Relaxed structures: BaCuAs2

Biaxial strain was applied to BaCuAs2 in the (001) plane. Positive strain is tensile. The atoms and the rest of the lattice relaxed, so that the only stress is the imposed one.

BaCuAs2 (Cmcm), -0.5% biaxial strain in the (001) plane, relaxed in r2SCAN:
{"group": "Cmcm", "cell": {"a": 4.687, "b": 16.966, "c": 4.568}, "sites": [["As", "4c", 0, 0.25, 0.75], ["As", "4c", 0, 0.4631, 0.25], ["Ba", "4c", 0, 0.105, 0.25], ["Cu", "4c", 0, 0.3132, 0.25]]}

BaCuAs2 (Cmcm), -0.5% biaxial strain in the (001) plane, relaxed in PBEsol:
{"group": "Cmcm", "cell": {"a": 4.604, "b": 16.727, "c": 4.527}, "sites": [["As", "4c", 0, 0.2498, 0.75], ["As", "4c", 0, 0.4632, 0.25], ["Ba", "4c", 0, 0.1054, 0.25], ["Cu", "4c", 0, 0.3149, 0.25]]}

BaCuAs2 (Cmcm), -1% biaxial strain in the (001) plane, relaxed in r2SCAN:
{"group": "Cmcm", "cell": {"a": 4.663, "b": 16.881, "c": 4.585}, "sites": [["As", "4c", 0, 0.2501, 0.75], ["As", "4c", 0, 0.4633, 0.25], ["Ba", "4c", 0, 0.1051, 0.25], ["Cu", "4c", 0, 0.3134, 0.25]]}

BaCuAs2 (Cmcm), -1% biaxial strain in the (001) plane, relaxed in PBEsol:
{"group": "Cmcm", "cell": {"a": 4.581, "b": 16.643, "c": 4.543}, "sites": [["As", "4c", 0, 0.2499, 0.75], ["As", "4c", 0, 0.4634, 0.25], ["Ba", "4c", 0, 0.1055, 0.25], ["Cu", "4c", 0, 0.3151, 0.25]]}

BaCuAs2 (Cmcm), -1.5% biaxial strain in the (001) plane, relaxed in r2SCAN:
{"group": "Cmcm", "cell": {"a": 4.64, "b": 16.796, "c": 4.601}, "sites": [["As", "4c", 0, 0.2501, 0.75], ["As", "4c", 0, 0.4635, 0.25], ["Ba", "4c", 0, 0.1051, 0.25], ["Cu", "4c", 0, 0.3136, 0.25]]}

BaCuAs2 (Cmcm), -1.5% biaxial strain in the (001) plane, relaxed in PBEsol:
{"group": "Cmcm", "cell": {"a": 4.558, "b": 16.559, "c": 4.558}, "sites": [["As", "4c", 0, 0.2499, 0.25], ["As", "4c", 0, 0.4636, 0.75], ["Ba", "4c", 0, 0.1056, 0.75], ["Cu", "4c", 0, 0.3152, 0.75]]}

BaCuAs2 (Cmcm), -1.5% biaxial strain in the (001) plane, other dimensions held, relaxed in r2SCAN:
{"group": "Cmcm", "cell": {"a": 4.64, "b": 16.796, "c": 4.552}, "sites": [["As", "4c", 0, 0.25, 0.75], ["As", "4c", 0, 0.4632, 0.25], ["Ba", "4c", 0, 0.1049, 0.25], ["Cu", "4c", 0, 0.3138, 0.25]]}

BaCuAs2 (Cmcm), -1.5% biaxial strain in the (001) plane, other dimensions held, relaxed in PBEsol:
{"group": "Cmcm", "cell": {"a": 4.558, "b": 16.559, "c": 4.51}, "sites": [["As", "4c", 0, 0.2498, 0.75], ["As", "4c", 0, 0.4633, 0.25], ["Ba", "4c", 0, 0.1053, 0.25], ["Cu", "4c", 0, 0.3153, 0.25]]}
